Relaxed structures: LuTaO4

In LuTaO4, one Ta atom in 4 was replaced by Al, Zn or As. All runs used one cell of 24 atoms, in which the atoms and the lattice relaxed.

LuTaO4 (C2/c), relaxed in HSE12s:
{"group": "C2/c", "cell": {"a": 6.892, "b": 10.801, "c": 5.006, "beta": 130.76}, "sites": [["Lu", "4e", 0, 0.1326, 0.25], ["O", "8f", 0.1596, 0.2896, 0.6607], ["O", "8f", 0.2429, 0.4688, 0.2183], ["Ta", "4e", 0, 0.3985, 0.75]]}

Al substituting for Ta in LuTaO4 (C2/c), 1 in 4, spin-polarized, relaxed in r2SCAN:
24
Lattice="-0.1447 -5.4029 -3.7673 -0.1447 5.4029 -3.7673 6.8999 0 -0.0029" pbc="T T T"
O 4.225 -0.366 -6.67
Al 2.334 1.017 -6.594
O 0.444 -0.366 -6.517
O 2.099 -2.247 -5.054
O 5.489 3.121 -5.102
O 2.361 0.413 -4.903
Lu 4.154 -1.406 -4.719
Ta 0.712 -1.057 -4.746
Lu 0.66 3.997 -4.701
O 5.795 0.34 -4.58
O 2.714 3.156 -4.366
O 6.224 -2.282 -4.322
O 3.838 -3.203 -3.204
O 0.434 2.286 -3.173
O 0.869 -0.349 -2.918
Lu 5.929 -4.02 -2.828
Ta 5.929 1.127 -2.828
Lu 2.479 1.406 -2.827
O 4.089 -0.349 -2.735
O 4.523 2.286 -2.48
O 1.12 -3.203 -2.449
O 6.063 0.34 -1.076
Ta 4.245 -1.057 -0.907
O 2.597 0.413 -0.75

Al substituting for Ta in LuTaO4 (C2/c), 1 in 4, spin-polarized, relaxed in PBEsol:
24
Lattice="-0.1388 -5.3771 -3.7405 -0.1388 5.3771 -3.7405 6.9132 0 -0.0141" pbc="T T T"
O 4.29 -0.392 -6.616
Al 2.35 1.152 -6.551
O 0.409 -0.392 -6.486
O 2.133 -2.236 -5.032
O 5.5 3.082 -5.048
O 2.37 0.418 -4.898
Lu 4.191 -1.433 -4.668
Ta 0.723 -1.059 -4.729
Lu 0.647 3.944 -4.694
O 5.817 0.313 -4.551
O 6.251 -2.295 -4.328
O 2.705 3.141 -4.33
O 3.901 -3.162 -3.188
O 0.45 2.277 -3.139
O 0.887 -0.331 -2.904
Lu 5.945 -4.003 -2.818
Ta 5.945 1.123 -2.818
Lu 2.488 1.397 -2.811
O 4.09 -0.331 -2.718
O 4.526 2.277 -2.483
O 1.076 -3.162 -2.433
O 6.073 0.313 -1.085
Ta 4.253 -1.059 -0.892
O 2.607 0.418 -0.723

Al substituting for Ta in LuTaO4 (C2/c), 1 in 4, spin-polarized, relaxed in r2SCAN+rVV10:
24
Lattice="-0.1451 -5.3734 -3.7641 -0.1451 5.3734 -3.7641 6.8684 0 -0.0009" pbc="T T T"
O 4.184 -0.35 -6.662
Al 2.322 0.987 -6.587
O 0.459 -0.35 -6.513
O 5.474 3.099 -5.093
O 2.082 -2.252 -5.045
O 2.356 0.399 -4.886
Lu 4.121 -1.393 -4.712
Ta 0.704 -1.052 -4.742
Lu 0.667 3.981 -4.698
O 5.769 0.34 -4.581
O 2.707 3.121 -4.366
O 6.183 -2.274 -4.319
O 3.812 -3.177 -3.192
O 0.433 2.286 -3.168
O 0.854 -0.345 -2.914
Lu 5.901 -3.989 -2.824
Ta 5.901 1.12 -2.824
Lu 2.467 1.396 -2.823
O 4.08 -0.345 -2.733
O 1.121 -3.177 -2.455
O 4.5 2.286 -2.479
O 6.033 0.34 -1.067
Ta 4.23 -1.052 -0.905
O 2.577 0.399 -0.761

Al substituting for Ta in LuTaO4 (C2/c), 1 in 4, spin-polarized, relaxed in HSE12s:
24
Lattice="-0.1648 -5.3936 -3.7897 -0.1648 5.3936 -3.7897 6.8314 0 0.0366" pbc="T T T"
O 4.052 -0.321 -6.696
Al 2.273 0.839 -6.618
O 0.495 -0.321 -6.541
O 2.012 -2.261 -5.051
O 5.428 3.149 -5.11
O 2.32 0.36 -4.875
Ta 0.67 -1.031 -4.751
Lu 4.049 -1.377 -4.742
Lu 0.662 4.016 -4.705
O 5.736 0.364 -4.596
O 2.7 3.133 -4.396
O 6.115 -2.244 -4.3
O 3.723 -3.212 -3.184
O 0.4 2.285 -3.199
O 0.788 -0.342 -2.923
Lu 5.854 -3.977 -2.81
Ta 5.854 1.103 -2.81
Lu 2.438 1.411 -2.829
O 4.089 -0.342 -2.735
O 1.153 -3.212 -2.473
O 4.477 2.285 -2.458
O 5.972 0.364 -1.025
Ta 4.206 -1.031 -0.906
O 2.556 0.36 -0.782

Zn substituting for Ta in LuTaO4 (C2/c), 1 in 4, spin-polarized, relaxed in r2SCAN:
24
Lattice="-0.1369 -5.4051 -3.8139 -0.1369 5.4051 -3.8139 6.8946 0 -0.0173" pbc="T T T"
O 4.24 -0.367 -6.784
Zn 2.346 0.954 -6.681
O 0.452 -0.367 -6.578
O 5.461 3.122 -5.189
O 2.109 -2.262 -5.137
Lu 4.154 -1.386 -4.79
Ta 0.738 -1.055 -4.798
O 2.403 0.339 -4.836
Lu 0.675 4.019 -4.758
O 5.792 0.345 -4.654
O 6.262 -2.283 -4.376
O 2.72 3.143 -4.411
O 3.913 -3.125 -3.285
O 0.423 2.29 -3.23
O 0.833 -0.346 -2.958
Lu 5.93 -4.011 -2.876
Ta 5.93 1.106 -2.876
Lu 2.483 1.437 -2.867
O 4.132 -0.346 -2.776
O 4.542 2.29 -2.504
O 1.053 -3.125 -2.449
O 6.068 0.345 -1.097
Ta 4.228 -1.055 -0.936
O 2.562 0.339 -0.898

Zn substituting for Ta in LuTaO4 (C2/c), 1 in 4, spin-polarized, relaxed in PBEsol:
24
Lattice="-0.1262 -5.3712 -3.7971 -0.1262 5.3712 -3.7971 6.8698 0 -0.0357" pbc="T T T"
O 4.285 -0.387 -6.761
Zn 2.355 1.08 -6.658
O 0.425 -0.387 -6.556
O 5.459 3.082 -5.173
O 2.116 -2.273 -5.125
Lu 4.146 -1.394 -4.771
Ta 0.752 -1.042 -4.789
O 2.405 0.318 -4.843
O 5.785 0.325 -4.65
Lu 0.691 3.977 -4.749
O 6.248 -2.289 -4.382
O 2.721 3.098 -4.395
O 3.939 -3.074 -3.264
O 0.434 2.286 -3.214
Lu 5.916 -3.987 -2.879
O 0.832 -0.319 -2.942
Ta 5.916 1.091 -2.879
Lu 2.482 1.405 -2.861
O 4.131 -0.319 -2.78
O 1.024 -3.074 -2.458
O 4.529 2.286 -2.508
O 6.048 0.325 -1.108
Ta 4.211 -1.042 -0.933
O 2.558 0.318 -0.879

Zn substituting for Ta in LuTaO4 (C2/c), 1 in 4, spin-polarized, relaxed in r2SCAN+rVV10:
24
Lattice="-0.1343 -5.3812 -3.8046 -0.1343 5.3812 -3.8046 6.8704 0 -0.0212" pbc="T T T"
O 4.225 -0.363 -6.767
Zn 2.341 0.955 -6.666
O 0.457 -0.363 -6.565
O 5.447 3.099 -5.178
O 2.106 -2.262 -5.122
Lu 4.141 -1.38 -4.779
Ta 0.738 -1.052 -4.787
O 2.401 0.336 -4.827
Lu 0.676 4.001 -4.748
O 5.778 0.339 -4.649
O 6.24 -2.282 -4.371
O 2.711 3.119 -4.405
O 3.9 -3.102 -3.271
O 0.425 2.289 -3.22
Lu 5.911 -3.995 -2.872
O 0.831 -0.339 -2.949
Ta 5.911 1.102 -2.872
Lu 2.476 1.43 -2.861
O 4.12 -0.339 -2.774
O 1.051 -3.102 -2.452
O 4.526 2.289 -2.502
O 6.044 0.339 -1.095
Ta 4.213 -1.052 -0.935
O 2.551 0.336 -0.896

Zn substituting for Ta in LuTaO4 (C2/c), 1 in 4, spin-polarized, relaxed in HSE12s:
24
Lattice="-0.1555 -5.4169 -3.8264 -0.1555 5.4169 -3.8264 6.8645 0 0.0172" pbc="T T T"
O 4.139 -0.347 -6.789
Zn 2.302 0.851 -6.69
O 0.465 -0.347 -6.591
O 5.423 3.15 -5.172
O 2.049 -2.251 -5.135
Lu 4.111 -1.386 -4.797
Ta 0.691 -1.042 -4.795
O 2.367 0.317 -4.809
Lu 0.649 4.031 -4.756
O 5.769 0.355 -4.651
O 6.201 -2.267 -4.364
O 2.711 3.166 -4.417
O 3.841 -3.15 -3.294
O 0.394 2.281 -3.243
O 0.775 -0.346 -2.96
Lu 5.89 -3.999 -2.855
Ta 5.89 1.087 -2.855
Lu 2.458 1.481 -2.863
O 4.14 -0.346 -2.766
O 4.521 2.281 -2.483
O 1.074 -3.15 -2.433
O 6.011 0.355 -1.058
Ta 4.224 -1.042 -0.932
O 2.548 0.317 -0.918

As substituting for Ta in LuTaO4 (C2/c), 1 in 4, relaxed in r2SCAN:
24
Lattice="-0.1045 -5.4334 -3.6443 -0.1045 5.4334 -3.6443 7.1212 0 -0.0854" pbc="T T T"
O 4.605 -0.438 -6.617
Lu 6.048 1.318 -6.452
As 2.488 1.356 -6.41
O 0.37 -0.438 -6.203
O 2.697 0.468 -4.951
O 5.856 3.064 -4.952
O 2.262 -2.24 -4.943
Lu 4.298 -1.382 -4.632
Ta 0.717 -1.275 -4.564
Lu 0.781 4.051 -4.543
O 5.93 0.307 -4.401
O 6.345 -2.37 -4.309
O 2.818 3.194 -4.232
O 4.007 -3.158 -3.018
O 0.546 2.313 -3.028
O 1.084 -0.352 -2.934
Ta 6.153 1.279 -2.808
Lu 2.592 1.43 -2.765
O 4.1 -0.352 -2.597
O 1.178 -3.158 -2.512
O 4.638 2.313 -2.502
O 6.376 0.307 -1.215
Ta 4.467 -1.275 -0.967
O 2.487 0.468 -0.579

As substituting for Ta in LuTaO4 (C2/c), 1 in 4, relaxed in PBEsol:
24
Lattice="-0.12 -5.405 -3.659 -0.12 5.405 -3.659 7.0484 0 -0.0534" pbc="T T T"
O 4.513 -0.428 -6.592
Lu 5.957 1.321 -6.45
As 2.433 1.324 -6.423
O 0.354 -0.428 -6.254
O 2.21 -2.24 -4.947
O 2.61 0.44 -4.937
O 5.765 3.054 -4.949
Lu 4.239 -1.388 -4.627
Ta 0.688 -1.226 -4.585
Lu 0.747 4.017 -4.561
O 5.878 0.296 -4.417
O 6.269 -2.351 -4.292
O 2.776 3.165 -4.241
O 3.963 -3.14 -3.015
O 0.518 2.306 -3.045
O 1.033 -0.331 -2.919
Ta 6.077 1.235 -2.791
Lu 2.553 1.435 -2.764
O 4.073 -0.331 -2.61
O 1.143 -3.14 -2.513
O 4.589 2.306 -2.484
O 6.277 0.296 -1.165
Ta 4.418 -1.226 -0.944
O 2.496 0.44 -0.591

As substituting for Ta in LuTaO4 (C2/c), 1 in 4, relaxed in r2SCAN+rVV10:
24
Lattice="-0.1032 -5.4056 -3.6324 -0.1032 5.4056 -3.6324 7.1024 0 -0.0872" pbc="T T T"
O 4.589 -0.429 -6.592
As 2.483 1.35 -6.389
Lu 6.034 1.312 -6.433
O 0.377 -0.429 -6.187
O 2.262 -2.234 -4.923
O 2.686 0.462 -4.931
O 5.847 3.039 -4.93
Lu 4.288 -1.375 -4.615
Ta 0.715 -1.27 -4.551
Lu 0.781 4.031 -4.531
O 5.923 0.298 -4.391
O 6.324 -2.367 -4.304
O 2.807 3.172 -4.223
O 4 -3.134 -3.003
O 0.549 2.311 -3.01
O 1.078 -0.346 -2.921
Ta 6.137 1.275 -2.801
Lu 2.586 1.421 -2.757
O 4.094 -0.346 -2.593
O 1.172 -3.134 -2.511
O 4.623 2.311 -2.504
O 6.352 0.298 -1.21
Ta 4.457 -1.27 -0.963
O 2.486 0.462 -0.583

As substituting for Ta in LuTaO4 (C2/c), 1 in 4, relaxed in HSE12s:
24
Lattice="-0.1286 -5.4216 -3.6678 -0.1286 5.4216 -3.6678 7.0483 0 -0.0369" pbc="T T T"
O 4.506 -0.442 -6.6
Lu 5.942 1.329 -6.451
As 2.418 1.329 -6.432
O 0.33 -0.442 -6.265
O 2.179 -2.231 -4.954
O 2.592 0.454 -4.978
O 5.734 3.078 -4.95
Lu 4.226 -1.399 -4.626
Ta 0.672 -1.213 -4.602
Lu 0.739 4.023 -4.571
O 5.876 0.302 -4.404
O 6.279 -2.343 -4.284
O 2.786 3.19 -4.243
O 0.497 2.293 -3.06
O 3.934 -3.172 -3.022
O 1.02 -0.335 -2.936
Ta 6.071 1.228 -2.783
Lu 2.547 1.443 -2.765
O 4.073 -0.335 -2.593
O 1.16 -3.172 -2.507
O 4.596 2.293 -2.469
O 6.266 0.302 -1.162
Ta 4.421 -1.213 -0.928
O 2.501 0.454 -0.552
